Relaxed structures: Pt8Au

In Pt8Au, one Pt atom in 24 (next to 1 Au and 11 Pt) was replaced by Ga or Pd. All runs used one cell of 27 atoms, in which the atoms and the lattice relaxed.

Pt8Au (I4/mmm), relaxed in r2SCAN:
{"group": "I4/mmm", "cell": {"a": 8.388, "c": 3.97}, "sites": [["Au", "2a", 0, 0, 0], ["Pt", "8h", 0.168, 0.168, 0.5], ["Pt", "8i", 0, 0.3342, 0]]}

Pt8Au (I4/mmm), relaxed in PBEsol:
{"group": "I4/mmm", "cell": {"a": 8.343, "c": 3.941}, "sites": [["Au", "2a", 0, 0, 0], ["Pt", "8h", 0.168, 0.168, 0.5], ["Pt", "8i", 0, 0.3343, 0]]}

Ga substituting for Pt (next to 1 Au and 11 Pt) in Pt8Au (I4/mmm), 1 in 24, relaxed in r2SCAN:
{"group": "Imm2", "cell": {"a": 8.385, "b": 11.903, "c": 8.371}, "sites": [["Au", "2a", 0, 0, 0.9996], ["Au", "4d", 0, 0.3335, 0.9999], ["Ga", "2a", 0, 0, 0.3383], ["Pt", "2a", 0, 0, 0.6603], ["Pt", "4c", 0.1662, 0.5, 0.5], ["Pt", "4c", 0.1686, 0.5, 0.1683], ["Pt", "4c", 0.1732, 0.5, 0.8325], ["Pt", "4d", 0, 0.3337, 0.3343], ["Pt", "4d", 0, 0.3343, 0.6662], ["Pt", "8e", 0.1641, 0.1658, 0.4985], ["Pt", "8e", 0.1648, 0.1642, 0.17], ["Pt", "8e", 0.168, 0.1674, 0.8313]]}

Ga substituting for Pt (next to 1 Au and 11 Pt) in Pt8Au (I4/mmm), 1 in 24, relaxed in PBEsol:
{"group": "Imm2", "cell": {"a": 8.344, "b": 11.808, "c": 8.333}, "sites": [["Au", "2a", 0, 0, 0.0003], ["Au", "4d", 0, 0.3333, 0.9999], ["Ga", "2a", 0, 0, 0.3379], ["Pt", "2a", 0, 0, 0.6615], ["Pt", "4c", 0.1661, 0.5, 0.5001], ["Pt", "4c", 0.1686, 0.5, 0.1681], ["Pt", "4c", 0.172, 0.5, 0.8323], ["Pt", "4d", 0, 0.3334, 0.3343], ["Pt", "4d", 0, 0.334, 0.6659], ["Pt", "8e", 0.1643, 0.1657, 0.4987], ["Pt", "8e", 0.1655, 0.1645, 0.1697], ["Pt", "8e", 0.1681, 0.1672, 0.8314]]}

Pd substituting for Pt (next to 1 Au and 11 Pt) in Pt8Au (I4/mmm), 1 in 24, relaxed in r2SCAN:
{"group": "Imm2", "cell": {"a": 8.39, "b": 11.909, "c": 8.377}, "sites": [["Au", "2a", 0, 0, 0.0017], ["Au", "4d", 0, 0.3335, 0.9999], ["Pd", "2a", 0, 0, 0.3334], ["Pt", "2a", 0, 0, 0.6652], ["Pt", "4c", 0.1661, 0.5, 0.5005], ["Pt", "4c", 0.1685, 0.5, 0.1676], ["Pt", "4c", 0.1687, 0.5, 0.8318], ["Pt", "4d", 0, 0.3331, 0.3344], ["Pt", "4d", 0, 0.3333, 0.6657], ["Pt", "8e", 0.1653, 0.1663, 0.4995], ["Pt", "8e", 0.1678, 0.1665, 0.8321], ["Pt", "8e", 0.1679, 0.1669, 0.1683]]}

Pd substituting for Pt (next to 1 Au and 11 Pt) in Pt8Au (I4/mmm), 1 in 24, relaxed in PBEsol:
{"group": "Imm2", "cell": {"a": 8.342, "b": 11.822, "c": 8.333}, "sites": [["Au", "2a", 0, 0, 0.0015], ["Au", "4d", 0, 0.3335, 0.9999], ["Pd", "2a", 0, 0, 0.3335], ["Pt", "2a", 0, 0, 0.6651], ["Pt", "4c", 0.166, 0.5, 0.5005], ["Pt", "4c", 0.1685, 0.5, 0.1677], ["Pt", "4c", 0.1687, 0.5, 0.8318], ["Pt", "4d", 0, 0.3331, 0.3344], ["Pt", "4d", 0, 0.3333, 0.6657], ["Pt", "8e", 0.1653, 0.1663, 0.4996], ["Pt", "8e", 0.1679, 0.1666, 0.8321], ["Pt", "8e", 0.1679, 0.1668, 0.1683]]}
